Relaxed structures: Y2Ir2O7

In Y2Ir2O7, one O atom in 28 (next to 2 Ir) was replaced by N, P or Se. All runs used one cell of 44 atoms, in which the atoms and the lattice relaxed.

N substituting for O (next to 2 Ir) in Y2Ir2O7 (Fd-3m), 1 in 28, relaxed in r2SCAN:
{"group": "Pmm2", "cell": {"a": 7.172, "b": 7.224, "c": 10.157}, "sites": [["Ir", "2e", 0.2591, 0, 0.8767], ["Ir", "2f", 0.2479, 0.5, 0.3768], ["Ir", "2g", 0, 0.2508, 0.1262], ["Ir", "2h", 0.5, 0.2506, 0.6235], ["N", "1c", 0.5, 0, 0.9157], ["O", "1a", 0, 0, 0.2119], ["O", "1a", 0, 0, 0.5014], ["O", "1a", 0, 0, 0.7993], ["O", "1b", 0, 0.5, 0.0406], ["O", "1b", 0, 0.5, 0.465], ["O", "1b", 0, 0.5, 0.7505], ["O", "1c", 0.5, 0, 0.2438], ["O", "1c", 0.5, 0, 0.5366], ["O", "1d", 0.5, 0.5, 0.0011], ["O", "1d", 0.5, 0.5, 0.2878], ["O", "1d", 0.5, 0.5, 0.7098], ["O", "4i", 0.2105, 0.2882, 0.2521], ["O", "4i", 0.2187, 0.2162, 0.0017], ["O", "4i", 0.2822, 0.2131, 0.7488], ["O", "4i", 0.2879, 0.288, 0.4998], ["Y", "2e", 0.2493, 0, 0.3751], ["Y", "2f", 0.2498, 0.5, 0.8752], ["Y", "2g", 0, 0.2503, 0.6263], ["Y", "2h", 0.5, 0.2615, 0.1337]]}

N substituting for O (next to 2 Ir) in Y2Ir2O7 (Fd-3m), 1 in 28, relaxed in PBEsol:
{"group": "Pmm2", "cell": {"a": 7.142, "b": 7.185, "c": 10.098}, "sites": [["Ir", "2e", 0.2578, 0, 0.8771], ["Ir", "2f", 0.2485, 0.5, 0.3762], ["Ir", "2g", 0, 0.2511, 0.1262], ["Ir", "2h", 0.5, 0.2504, 0.624], ["N", "1c", 0.5, 0, 0.9262], ["O", "1a", 0, 0, 0.212], ["O", "1a", 0, 0, 0.5007], ["O", "1a", 0, 0, 0.7942], ["O", "1b", 0, 0.5, 0.0404], ["O", "1b", 0, 0.5, 0.4644], ["O", "1b", 0, 0.5, 0.7501], ["O", "1c", 0.5, 0, 0.245], ["O", "1c", 0.5, 0, 0.5369], ["O", "1d", 0.5, 0.5, 0.0006], ["O", "1d", 0.5, 0.5, 0.2868], ["O", "1d", 0.5, 0.5, 0.7105], ["O", "4i", 0.2109, 0.2874, 0.2521], ["O", "4i", 0.2168, 0.2178, 0.0013], ["O", "4i", 0.2837, 0.2134, 0.7494], ["O", "4i", 0.2876, 0.2874, 0.4998], ["Y", "2e", 0.2496, 0, 0.3751], ["Y", "2f", 0.2498, 0.5, 0.875], ["Y", "2g", 0, 0.2493, 0.6266], ["Y", "2h", 0.5, 0.2583, 0.1306]]}

N substituting for O (next to 2 Ir) in Y2Ir2O7 (Fd-3m), 1 in 28, relaxed in HSE06:
{"group": "Pmm2", "cell": {"a": 7.15, "b": 7.19, "c": 10.15}, "sites": [["Ir", "2e", 0.2509, 0, 0.8727], ["Ir", "2f", 0.2522, 0.5, 0.3787], ["Ir", "2g", 0, 0.2614, 0.1245], ["Ir", "2h", 0.5, 0.248, 0.6223], ["N", "1b", 0, 0.5, 0.0993], ["O", "1a", 0, 0, 0.1907], ["O", "1a", 0, 0, 0.4993], ["O", "1a", 0, 0, 0.7869], ["O", "1b", 0, 0.5, 0.4665], ["O", "1b", 0, 0.5, 0.7548], ["O", "1c", 0.5, 0, 0.2457], ["O", "1c", 0.5, 0, 0.5299], ["O", "1c", 0.5, 0, 0.9555], ["O", "1d", 0.5, 0.5, 0.0008], ["O", "1d", 0.5, 0.5, 0.2943], ["O", "1d", 0.5, 0.5, 0.7137], ["O", "4i", 0.2129, 0.2803, 0.2535], ["O", "4i", 0.2135, 0.2222, 0.9971], ["O", "4i", 0.2939, 0.2129, 0.7506], ["O", "4i", 0.2948, 0.2854, 0.4971], ["Y", "2e", 0.2527, 0, 0.3732], ["Y", "2f", 0.2645, 0.5, 0.8643], ["Y", "2g", 0, 0.2489, 0.625], ["Y", "2h", 0.5, 0.2495, 0.1239]]}

P substituting for O (next to 2 Ir) in Y2Ir2O7 (Fd-3m), 1 in 28, relaxed in r2SCAN:
44
Lattice="-0.0472 -5.1789 -5.1735 0.0272 -5.0973 5.0921 -10.1998 -0.0193 -0.0741" pbc="T T T"
O -7.855 -5.193 -5.103
Ir -8.985 -3.94 -3.884
Y -3.933 -3.939 -3.882
O -0.055 -5.227 -2.953
O -7.715 -7.744 -2.657
O -2.621 -5.576 -2.669
O -0.483 -7.694 -2.602
O -7.72 -4.788 -2.562
O -5.539 -2.611 -2.609
O -5.187 -5.185 -2.27
Y -6.417 -9.018 -1.351
Ir -3.916 -6.46 -1.416
Y -1.363 -3.914 -1.355
Y -8.944 -6.472 -1.333
Ir -6.411 -3.887 -1.328
Y -3.822 -1.306 -1.325
Ir -8.842 -1.243 -1.235
O -2.694 -7.803 -0.563
O -7.627 -2.606 -0.405
O -3.05 -5.071 -0.203
O -0.096 -8.125 -0.077
O -5.152 -7.326 -0.094
O -5.107 -2.992 -0.061
O -7.262 -5.165 -0.046
O -0.084 -5.115 -0.032
O -10.171 -2.197 -0.007
O -2.121 -0.053 -0.05
O -5.04 -0.034 -0.041
O -7.64 -7.735 0.274
O -2.543 -2.567 0.338
Y -1.623 -6.414 0.922
Ir -6.364 -6.42 1.207
Y -8.95 -3.858 1.226
Ir -3.826 -3.85 1.208
Y -6.369 -1.313 1.237
Ir -1.282 -1.294 1.265
O -5.04 -5.178 2.065
P -9.677 -7.339 2.223
O -2.582 -7.72 2.426
O -2.498 -4.736 2.47
O -4.691 -2.607 2.521
O -7.506 -5.457 2.57
O -9.983 -4.898 3.05
Ir -1.258 -3.836 3.803

P substituting for O (next to 2 Ir) in Y2Ir2O7 (Fd-3m), 1 in 28, relaxed in PBEsol:
44
Lattice="-0.0343 -5.1475 -5.1487 0.0384 -5.0724 5.0737 -10.1407 0.0046 -0.0728" pbc="T T T"
O -7.784 -5.16 -5.078
Ir -8.922 -3.906 -3.879
Y -3.887 -3.908 -3.858
O -0.042 -5.195 -2.933
O -2.592 -5.526 -2.656
O -7.649 -7.69 -2.636
O -0.451 -7.658 -2.589
O -7.663 -4.75 -2.556
O -5.495 -2.584 -2.596
O -5.144 -5.141 -2.258
Ir -3.874 -6.406 -1.404
Y -6.352 -8.958 -1.338
Y -8.878 -6.421 -1.324
Ir -6.369 -3.854 -1.32
Y -1.3 -3.836 -1.346
Ir -8.804 -1.232 -1.212
O -2.659 -7.745 -0.552
O -7.586 -2.587 -0.391
O -3.019 -5.007 -0.215
O -0.075 -8.087 -0.067
O -5.099 -7.274 -0.082
O -5.075 -2.957 -0.059
O -7.219 -5.129 -0.042
O -0.07 -5.082 -0.045
O -10.111 -2.183 0.006
O -5.01 -0.022 -0.038
O -2.125 -0.038 -0.036
O -7.571 -7.691 0.265
O -2.528 -2.536 0.337
Y -1.609 -6.348 0.912
Ir -6.317 -6.378 1.208
Y -8.884 -3.845 1.241
Ir -3.798 -3.817 1.203
Y -6.324 -1.301 1.235
Ir -1.275 -1.282 1.268
O -5.007 -5.139 2.068
P -9.603 -7.248 2.174
O -2.535 -7.656 2.421
O -2.481 -4.704 2.462
O -4.659 -2.588 2.519
O -7.46 -5.414 2.568
O -9.932 -4.875 3.042
Y -3.762 -6.359 3.753
Ir -1.247 -3.814 3.794

P substituting for O (next to 2 Ir) in Y2Ir2O7 (Fd-3m), 1 in 28, relaxed in HSE06:
44
Lattice="-0.0571 -5.1818 -5.1613 -0.0168 -5.0799 5.0604 -10.1756 -0.0732 -0.0397" pbc="T T T"
O -7.84 -5.188 -5.013
Y -4.017 -3.937 -3.861
Ir -8.976 -3.935 -3.79
O -0.062 -5.206 -2.95
O -2.591 -5.643 -2.678
O -5.597 -2.721 -2.676
O -7.738 -7.752 -2.624
O -0.545 -7.596 -2.54
O -7.744 -4.799 -2.464
O -5.176 -5.209 -2.268
Ir -3.925 -6.516 -1.443
Y -1.42 -3.992 -1.388
Y -6.444 -9.032 -1.334
Y -8.996 -6.516 -1.327
Ir -6.405 -3.924 -1.298
Y -3.776 -1.348 -1.294
Ir -8.798 -1.215 -1.17
O -2.752 -7.892 -0.608
O -7.624 -2.633 -0.356
O -3.055 -5.112 -0.24
O -2.041 -0.196 -0.159
O -0.156 -8.077 -0.084
O -5.18 -7.376 -0.109
O -5.076 -3.057 -0.096
O -0.11 -5.108 -0.012
O -10.15 -2.167 0.038
O -5.014 -0.098 -0.034
O -7.198 -5.092 0.08
O -2.524 -2.619 0.296
O -7.659 -7.72 0.355
Y -1.669 -6.476 0.86
Ir -6.386 -6.424 1.223
Y -8.921 -3.878 1.231
Ir -3.831 -3.901 1.184
Ir -1.276 -1.291 1.231
Y -6.352 -1.36 1.252
O -5.117 -5.174 2.04
P -9.727 -7.342 2.306
O -2.656 -7.743 2.37
O -2.541 -4.741 2.481
O -4.715 -2.67 2.506
O -7.551 -5.434 2.577
O -9.943 -4.843 3.106
Ir -1.288 -3.84 3.766

Se substituting for O (next to 2 Ir) in Y2Ir2O7 (Fd-3m), 1 in 28, relaxed in r2SCAN:
{"group": "Pmm2", "cell": {"a": 7.181, "b": 7.378, "c": 10.247}, "sites": [["Ir", "2e", 0.2481, 0, 0.8777], ["Ir", "2f", 0.2509, 0.5, 0.3743], ["Ir", "2g", 0, 0.2282, 0.1373], ["Ir", "2h", 0.5, 0.247, 0.6214], ["O", "1a", 0, 0, 0.2405], ["O", "1a", 0, 0, 0.506], ["O", "1a", 0, 0, 0.7938], ["O", "1b", 0, 0.5, 0.4584], ["O", "1b", 0, 0.5, 0.7371], ["O", "1c", 0.5, 0, 0.2473], ["O", "1c", 0.5, 0, 0.5406], ["O", "1c", 0.5, 0, 0.9599], ["O", "1d", 0.5, 0.5, 0.2877], ["O", "1d", 0.5, 0.5, 0.697], ["O", "1d", 0.5, 0.5, 0.9903], ["O", "4i", 0.2123, 0.1891, 0.0092], ["O", "4i", 0.2146, 0.2842, 0.2557], ["O", "4i", 0.2879, 0.2879, 0.498], ["O", "4i", 0.2882, 0.2099, 0.7499], ["Se", "1b", 0, 0.5, 0.0338], ["Y", "2e", 0.2539, 0, 0.3787], ["Y", "2f", 0.2678, 0.5, 0.8462], ["Y", "2g", 0, 0.2492, 0.6201], ["Y", "2h", 0.5, 0.2495, 0.1227]]}

Se substituting for O (next to 2 Ir) in Y2Ir2O7 (Fd-3m), 1 in 28, relaxed in PBEsol:
{"group": "Pmm2", "cell": {"a": 7.151, "b": 7.335, "c": 10.2}, "sites": [["Ir", "2e", 0.248, 0, 0.8775], ["Ir", "2f", 0.251, 0.5, 0.3743], ["Ir", "2g", 0, 0.2281, 0.1376], ["Ir", "2h", 0.5, 0.2471, 0.6213], ["O", "1a", 0, 0, 0.2422], ["O", "1a", 0, 0, 0.5058], ["O", "1a", 0, 0, 0.7925], ["O", "1b", 0, 0.5, 0.4592], ["O", "1b", 0, 0.5, 0.7377], ["O", "1c", 0.5, 0, 0.2475], ["O", "1c", 0.5, 0, 0.5406], ["O", "1c", 0.5, 0, 0.9611], ["O", "1d", 0.5, 0.5, 0.2871], ["O", "1d", 0.5, 0.5, 0.6968], ["O", "1d", 0.5, 0.5, 0.9901], ["O", "4i", 0.2126, 0.1902, 0.0092], ["O", "4i", 0.2154, 0.284, 0.2557], ["O", "4i", 0.2873, 0.2877, 0.4982], ["O", "4i", 0.2879, 0.2099, 0.7497], ["Se", "1b", 0, 0.5, 0.0325], ["Y", "2e", 0.2539, 0, 0.3786], ["Y", "2f", 0.268, 0.5, 0.8461], ["Y", "2g", 0, 0.2491, 0.6202], ["Y", "2h", 0.5, 0.2494, 0.1224]]}

Se substituting for O (next to 2 Ir) in Y2Ir2O7 (Fd-3m), 1 in 28, relaxed in HSE06:
{"group": "Pmm2", "cell": {"a": 7.203, "b": 7.251, "c": 10.248}, "sites": [["Ir", "2e", 0.2476, 0, 0.8734], ["Ir", "2f", 0.2516, 0.5, 0.3731], ["Ir", "2g", 0, 0.2089, 0.1339], ["Ir", "2h", 0.5, 0.247, 0.6241], ["O", "1a", 0, 0, 0.2539], ["O", "1a", 0, 0, 0.5052], ["O", "1a", 0, 0, 0.7841], ["O", "1b", 0, 0.5, 0.4499], ["O", "1b", 0, 0.5, 0.7418], ["O", "1c", 0.5, 0, 0.2501], ["O", "1c", 0.5, 0, 0.5428], ["O", "1c", 0.5, 0, 0.9625], ["O", "1d", 0.5, 0.5, 0.2974], ["O", "1d", 0.5, 0.5, 0.704], ["O", "1d", 0.5, 0.5, 0.9908], ["O", "4i", 0.2082, 0.1851, 0.0058], ["O", "4i", 0.22, 0.2765, 0.2508], ["O", "4i", 0.2871, 0.2887, 0.4996], ["O", "4i", 0.2888, 0.204, 0.7477], ["Se", "1b", 0, 0.5, 0.0421], ["Y", "2e", 0.2589, 0, 0.3828], ["Y", "2f", 0.2671, 0.5, 0.8492], ["Y", "2g", 0, 0.2489, 0.6182], ["Y", "2h", 0.5, 0.2472, 0.1251]]}
